Relaxed structures: Ta2W4CN5

The amount of O in Ta2W4CN5 was varied, by putting it in place of one N atom (site 2 of 5) in cells of 24 and 12 atoms. In each cell the atoms and the lattice relaxed.

O substituting for N (site 2 of 5) in Ta2W4CN5 (Cm), 10% O, relaxed in r2SCAN (VASP):
24
Lattice="-5.7741 0 0 0 -5.8379 -0.0091 2.8871 1.4713 7.5247" pbc="T T T"
C -2.887 -2.91 1.603
N 0 -2.918 1.648
C 0 -0.004 1.638
N -2.887 0 1.658
Ta -4.333 -4.374 2.497
Ta -1.441 -4.374 2.497
Ta -4.316 -1.465 2.495
Ta -1.459 -1.465 2.495
N -2.887 -4.387 4.179
N 0 -4.351 4.197
O 0 -1.581 4.164
N -2.887 -1.42 4.234
W -1.477 -2.998 5.048
W 1.477 -2.998 5.048
W -1.458 0.12 5.07
W 1.458 0.12 5.07
N -2.887 -2.916 6.699
N 0 -2.896 6.661
N -2.887 0.026 6.704
N 0 0.024 6.662
W -1.446 -4.362 7.507
W 1.446 -4.362 7.507
W -1.429 -1.439 7.484
W 1.429 -1.439 7.484

O substituting for N (site 2 of 5) in Ta2W4CN5 (Cm), 10% O, relaxed in PBEsol (VASP):
24
Lattice="-5.7507 0 0 0 -5.802 -0.0074 2.8753 1.4601 7.4829" pbc="T T T"
C -2.875 -2.893 1.594
N 0 -2.899 1.64
N -2.875 0 1.65
C 0 -0.003 1.624
Ta -4.316 -4.347 2.486
Ta -1.435 -4.347 2.486
Ta -4.298 -1.454 2.484
Ta -1.453 -1.454 2.484
O 0 -1.543 4.144
N -2.875 -4.36 4.17
N 0 -4.328 4.182
N -2.875 -1.418 4.213
W -1.47 -2.968 5.021
W 1.47 -2.968 5.021
W -1.454 0.097 5.036
W 1.454 0.097 5.036
N 0 -2.88 6.626
N 0 0.015 6.629
N -2.875 -2.904 6.661
N -2.875 0.029 6.661
W -1.427 -1.434 7.439
W 1.427 -1.434 7.439
W -1.438 -4.339 7.463
W 1.438 -4.339 7.463

O substituting for N (site 2 of 5) in Ta2W4CN5 (Cm), 20% O, relaxed in r2SCAN (VASP) (doubtful: the result may have an error that comes from the set-up or the analysis):
12
Lattice="2.8613 2.9425 0.0548 -2.8613 2.9425 0.0548 0 -1.3282 7.6256" pbc="T T T"
W -1.438 2.982 0.061
W 1.438 2.982 0.061
C 0 0.02 1.645
N 0 2.942 1.698
Ta -1.418 1.467 2.558
Ta 1.418 1.467 2.558
O 0 4.128 4.051
N 0 1.578 4.375
W -1.438 3.18 5.279
W 1.438 3.18 5.279
N 0 0.188 6.832
N 0 3.13 6.912

O substituting for N (site 2 of 5) in Ta2W4CN5 (Cm), 20% O, relaxed in PBEsol (VASP) (doubtful: the result may have an error that comes from the set-up or the analysis):
12
Lattice="2.8508 2.9238 0.0503 -2.8508 2.9238 0.0503 0 -1.3307 7.5835" pbc="T T T"
W -1.429 2.962 0.053
W 1.429 2.962 0.053
C 0 0.022 1.634
N 0 2.923 1.686
Ta -1.412 1.46 2.545
Ta 1.412 1.46 2.545
O 0 4.097 4.028
N 0 1.562 4.349
W -1.426 3.148 5.242
W 1.426 3.148 5.242
N 0 0.168 6.785
N 0 3.101 6.869
